Orthorhombic Ge2NBr from first principles

The starting structure is that of GeSe (Pnma), with Se replaced by equal parts of N and Br in one ordered arrangement.

We optimised the atoms and lattice with plane-wave rev-vdW-DF2 in VASP, keeping the symmetry.

Computing times, on virtual CPUs of a shared server
Method | k-points | One run
rev-vdW-DF2 (VASP) | 11×4×7 | 2.9 min on 2 CPUs
r2SCAN+rVV10 (VASP) | 11×4×7 | 7.9 min on 2 CPUs
One run is the wall time to compute the 8-atom cell from scratch, at fixed geometry with those k-points, plus any analysis of its bands, orbitals and charges, which differs between methods.

A machine-learned potential finds that this structure, once disturbed, distorts and gains at least 130 meV per atom. The density of states is a broadened average over interpolated bands, and can be 20% or more from the value at the Fermi level itself. The formation energy's elemental references include the Br2 molecule.

Orthorhombic, Pmn21 (No. 31), with a = 3.190 Å, b = 9.858 Å, c = 4.998 Å
N 2a (0, 0.975, 0.719)
Ge 2a (0, 0.684, 0.968), 2a (0, 0.076, 0.401)
Br 2a (0, 0.362, 0.911)

Property | rev-vdW-DF2
Formation energy (eV/atom) | −0.031
Volume per atom (Å³) | 19.64
Density of states at E_F (states/eV per atom) | 0.17

It has no band gap in rev-vdW-DF2. Local-orbital LDA in the program CP2K disagrees on the formation energy, giving −0.161 eV/atom.